CsRu2O6 (Fd-3m)

This crystal was modelled from CsOs2O6 (Fd-3m) by replacing Os by Ru.

How was it computed?
The geometry is from PBEsol (VASP, 520 eV cutoff) under symmetry constraints. Values from the machine-learned potential MACE-MPA-0 follow a separate relaxation.

Computing times, on virtual CPUs of a shared server
Method | k-points | One run
PBEsol (VASP) | 6×6×6 | 47 s on 12 CPUs
TPSS (VASP) | 6×6×6 | 3.2 min on 6 CPUs
HSE06 (VASP) | 3×3×3 | 8.8 min on 16 CPUs
MACE-MPA-0 | n/a | 1 s on 1 CPU
One run is the wall time to compute the 18-atom cell from scratch, at fixed geometry with those k-points, plus any analysis of its bands, orbitals and charges, which differs between methods.

The density of states is a broadened average over interpolated bands, and can be 20% or more from the value at the Fermi level itself.

Where are the atoms?
The crystal is cubic (Fd-3m). Its primitive cell in extended XYZ format, in Å:
18
Lattice="0 5.0333 5.0333 5.0333 0 5.0333 5.0333 5.0333 0" pbc="T T T"
O 1.909 5.033 5.033
O 4.426 2.517 2.517
O 5.033 5.033 1.909
O 8.158 5.033 5.033
O 2.517 4.426 2.517
O 2.517 2.517 0.608
O 2.517 2.517 4.426
O 0.608 2.517 2.517
O 5.033 8.158 5.033
O 5.033 1.909 5.033
O 2.517 0.608 2.517
O 5.033 5.033 8.158
Cs 7.55 7.55 7.55
Cs 5.033 5.033 5.033
Ru 1.258 3.775 3.775
Ru 3.775 3.775 1.258
Ru 1.258 1.258 1.258
Ru 3.775 1.258 3.775

What does the calculation predict?
Property | Method and value
Formation energy (eV/atom) | PBEsol gives −1.210, MACE-MPA-0 gives −1.224
Volume per atom (Å³) | PBEsol gives 14.17, MACE-MPA-0 gives 15.22
Bulk modulus (GPa) | MACE-MPA-0 gives 105
Density of states within 0.4 eV of E_F (states/eV per atom) | PBEsol gives 0.73

It has no band gap in PBEsol, and the states at the Fermi level are mainly Ru d and O p.

What is known of its stability?
At 0 K, MACE-MPA-0 finds no imaginary vibration at the zone centre.